Relaxed structures: ScAg2Cd

In ScAg2Cd, every Sc atom was replaced by Li, Mg or Au. Each began in the structure of ScAg2Cd, and the atoms and the lattice relaxed within its symmetry.

ScAg2Cd (Fm-3m), relaxed in PBEsol (VASP):
{"group": "Fm-3m", "cell": {"a": 6.65}, "sites": [["Ag", "8c", 0.25, 0.25, 0.25], ["Cd", "4b", 0, 0, 0.5], ["Sc", "4a", 0, 0, 0]]}

ScAg2Cd (Fm-3m), relaxed in RPBE (GPAW):
{"group": "Fm-3m", "cell": {"a": 6.856}, "sites": [["Ag", "8c", 0.25, 0.25, 0.25], ["Cd", "4b", 0, 0, 0.5], ["Sc", "4a", 0, 0, 0]]}

ScAg2Cd (Fm-3m), relaxed in r2SCAN (GPAW):
{"group": "Fm-3m", "cell": {"a": 6.712}, "sites": [["Ag", "8c", 0.25, 0.25, 0.25], ["Cd", "4b", 0, 0, 0.5], ["Sc", "4a", 0, 0, 0]]}

LiAg2Cd (Fm-3m), unstable to distortion according to a learned potential, relaxed in PBEsol (VASP):
{"group": "Fm-3m", "cell": {"a": 6.468}, "sites": [["Ag", "8c", 0.25, 0.25, 0.25], ["Cd", "4b", 0, 0, 0.5], ["Li", "4a", 0, 0, 0]]}

LiAg2Cd (Fm-3m), unstable to distortion according to a learned potential, relaxed in RPBE (GPAW):
{"group": "Fm-3m", "cell": {"a": 6.706}, "sites": [["Ag", "8c", 0.25, 0.25, 0.25], ["Cd", "4b", 0, 0, 0.5], ["Li", "4a", 0, 0, 0]]}

MgAg2Cd (Fm-3m), relaxed in RPBE (GPAW):
{"group": "Fm-3m", "cell": {"a": 6.8}, "sites": [["Ag", "8c", 0.25, 0.25, 0.25], ["Cd", "4b", 0, 0, 0.5], ["Mg", "4a", 0, 0, 0]]}

AuAg2Cd (Fm-3m), unstable to distortion according to a learned potential, relaxed in PBEsol (VASP):
{"group": "Fm-3m", "cell": {"a": 6.533}, "sites": [["Ag", "8c", 0.25, 0.25, 0.25], ["Au", "4a", 0, 0, 0], ["Cd", "4b", 0, 0, 0.5]]}

AuAg2Cd (Fm-3m), unstable to distortion according to a learned potential, relaxed in RPBE (GPAW):
{"group": "Fm-3m", "cell": {"a": 6.765}, "sites": [["Ag", "8c", 0.25, 0.25, 0.25], ["Au", "4a", 0, 0, 0], ["Cd", "4b", 0, 0, 0.5]]}

AuAg2Cd (Fm-3m), unstable to distortion according to a learned potential, relaxed in r2SCAN (GPAW):
{"group": "Fm-3m", "cell": {"a": 6.612}, "sites": [["Ag", "8c", 0.25, 0.25, 0.25], ["Au", "4a", 0, 0, 0], ["Cd", "4b", 0, 0, 0.5]]}

LiAg2Cd (Fm-3m), held on the lattice of ScAg2Cd, relaxed in PBEsol (VASP):
{"group": "Fm-3m", "cell": {"a": 6.65}, "sites": [["Ag", "8c", 0.25, 0.25, 0.25], ["Cd", "4b", 0, 0, 0.5], ["Li", "4a", 0, 0, 0]]}

LiAg2Cd (Fm-3m), held on the lattice of ScAg2Cd, relaxed in RPBE (GPAW):
{"group": "Fm-3m", "cell": {"a": 6.856}, "sites": [["Ag", "8c", 0.25, 0.25, 0.25], ["Cd", "4b", 0, 0, 0.5], ["Li", "4a", 0, 0, 0]]}
